Relaxed structures: GaAlAs2

In GaAlAs2, every As atom was replaced by N, P or Sb. Each began in the structure of GaAlAs2, and the atoms and the lattice relaxed within its symmetry.

GaAlAs2 (P3m1), relaxed in PBEsol (VASP):
{"group": "P3m1", "cell": {"a": 4.001, "c": 6.585}, "sites": [["Al", "1a", 0, 0, 0.4989], ["As", "1a", 0, 0, 0.8741], ["As", "1c", "2/3", "1/3", 0.3742], ["Ga", "1c", "2/3", "1/3", 0.0007]]}

GaAlAs2 (P3m1), relaxed in PBEsol+D3(BJ) (GPAW):
{"group": "P3m1", "cell": {"a": 3.974, "c": 6.541}, "sites": [["Al", "1a", 0, 0, 0.4988], ["As", "1a", 0, 0, 0.8731], ["As", "1c", "2/3", "1/3", 0.3752], ["Ga", "1c", "2/3", "1/3", 0.0009]]}

GaAlN2 (P3m1), relaxed in PBEsol (VASP):
{"group": "P3m1", "cell": {"a": 3.146, "c": 5.096}, "sites": [["Al", "1a", 0, 0, 0.4966], ["Ga", "1c", "2/3", "1/3", 0.9988], ["N", "1a", 0, 0, 0.8691], ["N", "1c", "2/3", "1/3", 0.3835]]}

GaAlSb2 (P3m1), relaxed in PBEsol (VASP):
{"group": "P3m1", "cell": {"a": 4.33, "c": 7.133}, "sites": [["Al", "1a", 0, 0, 0.4994], ["Ga", "1c", "2/3", "1/3", 0.0004], ["Sb", "1a", 0, 0, 0.8754], ["Sb", "1c", "2/3", "1/3", 0.3728]]}

GaAlSb2 (P3m1), relaxed in PBEsol+D3(BJ) (GPAW):
{"group": "P3m1", "cell": {"a": 4.276, "c": 7.047}, "sites": [["Al", "1a", 0, 0, 0.4995], ["Ga", "1c", "2/3", "1/3", 0.0005], ["Sb", "1a", 0, 0, 0.8748], ["Sb", "1c", "2/3", "1/3", 0.3731]]}

GaAlP2 (P3m1), held on the lattice of GaAlAs2, relaxed in PBEsol (VASP):
{"group": "P3m1", "cell": {"a": 4.001, "c": 6.585}, "sites": [["Al", "1a", 0, 0, 0.4986], ["Ga", "1c", "2/3", "1/3", 0.0004], ["P", "1a", 0, 0, 0.8743], ["P", "1c", "2/3", "1/3", 0.3747]]}
